Relaxed structures: TiCoNiSi6

Films of TiCoNiSi6 with (100) faces were cut to different thicknesses. Each has the bulk's composition, and bare surfaces. The in-plane lattice was held at the bulk's, and all atoms relaxed.

The (100) surface of TiCoNiSi6 (I4mm), 3.6 Å film, relaxed in LDA:
18
Lattice="18.8426 0.0001 0 -0.0006 3.6024 0 0 0 14.8034" pbc="T T F"
Co 2.697 1.8 6.221
Ni 9.87 1.8 6.263
Si 4.184 3.601 6.266
Si 8.329 3.601 6.282
Si 1.371 3.601 6.483
Si 11.261 3.601 6.539
Si 13.741 3.601 6.923
Si 17.641 3.601 6.893
Ti 15.69 1.8 7.072
Ti 6.269 3.601 7.732
Si 4.32 1.8 7.881
Si 8.22 1.8 7.91
Si 1.84 1.8 8.264
Si 10.792 1.8 8.32
Si 13.606 1.8 8.538
Si 17.75 1.8 8.522
Ni 0.448 3.601 8.541
Co 12.118 3.601 8.583

The (100) surface of TiCoNiSi6 (I4mm), 5.4 Å film, relaxed in LDA:
27
Lattice="18.8426 0.0001 0 -0.0006 3.6024 0 0 0 16.6058" pbc="T T F"
Co 2.823 1.8 6.217
Si 1.49 3.601 6.22
Si 4.219 3.601 6.314
Si 8.46 3.601 6.526
Si 17.398 3.601 6.508
Ni 9.898 1.8 6.703
Ti 15.569 1.8 6.763
Si 11.275 3.601 6.764
Si 13.68 3.601 6.907
Ti 6.218 3.601 7.942
Si 4.275 1.8 8.034
Si 1.638 1.8 8.098
Ni 0.235 3.601 8.073
Si 8.133 1.8 8.185
Si 17.613 1.8 8.254
Si 11.057 1.8 8.633
Si 13.851 1.8 8.661
Co 12.364 3.601 8.87
Si 4.356 3.601 9.741
Co 2.933 1.8 9.9
Si 7.919 3.601 9.916
Si 1.53 3.601 9.984
Ni 9.327 1.8 10.14
Ti 15.975 1.8 10.144
Si 17.864 3.601 10.075
Si 10.654 3.601 10.332
Si 14.171 3.601 10.273

The (100) surface of TiCoNiSi6 (I4mm), 7.2 Å film, relaxed in LDA:
36
Lattice="18.8426 0.0001 0 -0.0006 3.6024 0 0 0 18.4082" pbc="T T F"
Co 2.819 1.799 6.376
Ni 9.753 1.799 6.375
Si 1.376 3.601 6.404
Si 11.212 3.6 6.392
Si 4.247 3.601 6.534
Si 8.227 3.6 6.488
Si 13.787 3.601 6.565
Si 17.627 3.601 6.558
Ti 15.701 1.8 6.709
Si 1.625 1.8 8.225
Si 4.296 1.799 8.196
Si 8.237 1.799 8.158
Si 11.032 1.799 8.225
Ti 6.281 3.601 8.203
Si 13.781 1.8 8.333
Si 17.591 1.799 8.329
Ni 0.215 3.601 8.405
Co 12.333 3.601 8.37
Co 2.913 1.8 10.038
Ni 9.636 1.799 10.003
Si 4.36 3.601 10.075
Si 8.169 3.6 10.079
Ti 15.703 1.8 10.205
Si 1.611 3.601 10.183
Si 11.046 3.601 10.183
Si 13.717 3.601 10.213
Si 17.658 3.601 10.25
Ti 6.28 3.601 11.7
Si 4.366 1.799 11.844
Si 8.206 1.799 11.851
Si 13.669 1.8 11.874
Si 17.649 1.8 11.92
Si 1.791 1.8 12.017
Si 10.798 1.799 12.005
Ni 0.331 3.601 12.033
Co 12.24 3.601 12.033
